Relaxed structures: NiO

Biaxial strain was applied to NiO in the (0001) plane. Positive strain is tensile. The atoms and the rest of the lattice relaxed, so that the only stress is the imposed one.

NiO (R-3m), -1.5% biaxial strain in the (0001) plane, spin-polarized, relaxed in PBE (Quantum ESPRESSO):
{"group": "R-3m", "cell": {"a": 2.928, "c": 7.348}, "sites": [["Ni", "3a", 0, 0, 0], ["O", "3b", 0, 0, 0.5]]}

NiO (R-3m), +1.5% biaxial strain in the (0001) plane, spin-polarized, relaxed in PBE (Quantum ESPRESSO) (doubtful):
{"group": "R-3m", "cell": {"a": 3.017, "c": 7.081}, "sites": [["Ni", "3a", 0, 0, 0], ["O", "3b", 0, 0, 0.5]]}

NiO (R-3m), +3% biaxial strain in the (0001) plane, spin-polarized, relaxed in PBE (Quantum ESPRESSO):
{"group": "R-3m", "cell": {"a": 3.062, "c": 6.959}, "sites": [["Ni", "3a", 0, 0, 0], ["O", "3b", 0, 0, 0.5]]}

NiO (R-3m), +3% biaxial strain in the (0001) plane, other dimensions held, spin-polarized, relaxed in PBE (Quantum ESPRESSO):
{"group": "R-3m", "cell": {"a": 3.062, "c": 7.218}, "sites": [["Ni", "3a", 0, 0, 0], ["O", "3b", 0, 0, 0.5]]}
